TiRhPtAl (P4mm)

TiRhPtAl was derived from TiRhCoAl (P4mm; itself made from TiCo2Al by substitution) by replacing Co by Pt.

Method
Structure relaxed by PBEsol in the program VASP. Also run on that structure: r2SCAN (VASP). Relaxed separately: the machine-learned potential PET-OMat-S.

Computing times, on virtual CPUs of a shared server
Method | k-points | One run
PBEsol (VASP) | 12×12×6 | 2.4 min on 1 CPU
r2SCAN (VASP) | 12×12×6 | 5.9 min on 2 CPUs
PET-OMat-S | n/a | under 1 s on 1 CPU
One run is the wall time to compute the 4-atom cell from scratch, at fixed geometry with those k-points, plus any analysis of its bands, orbitals and charges, which differs between methods.

A machine-learned potential finds that this structure, once disturbed, distorts and gains at least 11 meV per atom. The density of states is a broadened average over interpolated bands, and can be 20% or more from the value at the Fermi level itself. The Fermi velocity is from interpolated bands, which at times puts it 10 to 20% too low.

Structure
The crystal is tetragonal, P4mm (No. 99), with a = 3.190 Å, c = 5.691 Å. Its sites are Al 1a (0, 0, 0.997); Ti 1a (0, 0, 0.505); Pt 1b (1/2, 1/2, 0.247); Rh 1b (1/2, 1/2, 0.751).

Stability
At 0 K, PET-OMat-S finds it unstable, with imaginary vibration in a supercell of 16 atoms (down to 56i cm⁻¹).

Properties
Property | Method and value
Formation energy (eV/atom) | PBEsol gives −0.903, PET-OMat-S gives −0.905
Volume per atom (Å³) | PBEsol gives 14.48, PET-OMat-S gives 14.92
Bulk modulus (GPa) | PET-OMat-S gives 181
Density of states at E_F (states/eV per atom) | PBEsol gives 0.88, r2SCAN gives 0.75
Mean Fermi velocity (10⁵ m/s) | PBEsol gives 3.1, r2SCAN gives 3.5

It has no band gap in PBEsol, and the states at the Fermi level are mainly Ti d and Rh d.